Relaxed structures: WMoO6

Biaxial strain was applied to WMoO6 in the (001) plane. Positive strain is tensile. The atoms and the rest of the lattice relaxed, so that the only stress is the imposed one.

WMoO6 (P4cc), -1% biaxial strain in the (001) plane, relaxed in PBEsol (Quantum ESPRESSO):
{"group": "P4cc", "cell": {"a": 5.145, "c": 7.98}, "sites": [["Mo", "2a", 0, 0, 0.2098], ["O", "2a", 0, 0, 0.495], ["O", "2b", 0.5, 0.5, 0.0077], ["O", "8d", 0.1911, 0.3069, 0.7501], ["W", "2b", 0.5, 0.5, 0.2872]]}

WMoO6 (P4cc), -0.5% biaxial strain in the (001) plane, relaxed in PBEsol (Quantum ESPRESSO):
{"group": "P4cc", "cell": {"a": 5.171, "c": 7.963}, "sites": [["Mo", "2a", 0, 0, 0.2107], ["O", "2a", 0, 0, 0.4953], ["O", "2b", 0.5, 0.5, 0.0073], ["O", "8d", 0.1949, 0.3031, 0.7501], ["W", "2b", 0.5, 0.5, 0.2862]]}

WMoO6 (P4cc), +0.5% biaxial strain in the (001) plane, relaxed in PBEsol (Quantum ESPRESSO):
{"group": "P4cc", "cell": {"a": 5.223, "c": 7.937}, "sites": [["Mo", "2a", 0, 0, 0.2123], ["O", "2a", 0, 0, 0.4961], ["O", "2b", 0.5, 0.5, 0.0066], ["O", "8d", 0.204, 0.2941, 0.7501], ["W", "2b", 0.5, 0.5, 0.2845]]}

WMoO6 (P4cc), +1% biaxial strain in the (001) plane, relaxed in PBEsol (Quantum ESPRESSO):
{"group": "P4cc", "cell": {"a": 5.249, "c": 7.926}, "sites": [["Mo", "2a", 0, 0, 0.213], ["O", "2a", 0, 0, 0.4965], ["O", "2b", 0.5, 0.5, 0.0063], ["O", "8d", 0.2096, 0.2885, 0.7501], ["W", "2b", 0.5, 0.5, 0.2837]]}

WMoO6 (P4cc), +1% biaxial strain in the (001) plane, other dimensions held, relaxed in PBEsol (Quantum ESPRESSO):
{"group": "P4cc", "cell": {"a": 5.249, "c": 7.949}, "sites": [["Mo", "2a", 0, 0, 0.2127], ["O", "2a", 0, 0, 0.4968], ["O", "2b", 0.5, 0.5, 0.006], ["O", "8d", 0.2102, 0.2879, 0.7501], ["W", "2b", 0.5, 0.5, 0.2842]]}
